Relaxed structures: Ti2SiGe

One point defect at a time was put into Ti2SiGe: Si vacancy; Ti vacancy (site 2 of 2). The perfect cell has 32 atoms. Its lattice was held, and the atoms relaxed.

A neutral Ti vacancy (site 2 of 2) in Ti2SiGe (Pmmm), 32-atom cell, relaxed in PBEsol (Quantum ESPRESSO):
{"group": "Fmmm", "cell": {"a": 8.699, "b": 14.496, "c": 15.074}, "sites": [["Ge", "16j", 0.25, 0.25, 0.124], ["Ge", "16n", 0.2419, 0, 0.3747], ["Si", "16m", 0, 0.1239, 0.3745], ["Si", "16m", 0, 0.1252, 0.1238], ["Ti", "4a", 0, 0, 0], ["Ti", "8c", 0, 0.25, 0.25], ["Ti", "8h", 0, 0.2464, 0], ["Ti", "8i", 0, 0, 0.2439], ["Ti", "16k", 0.25, 0.1251, 0.25], ["Ti", "16o", 0.2348, 0.1238, 0.5]]}
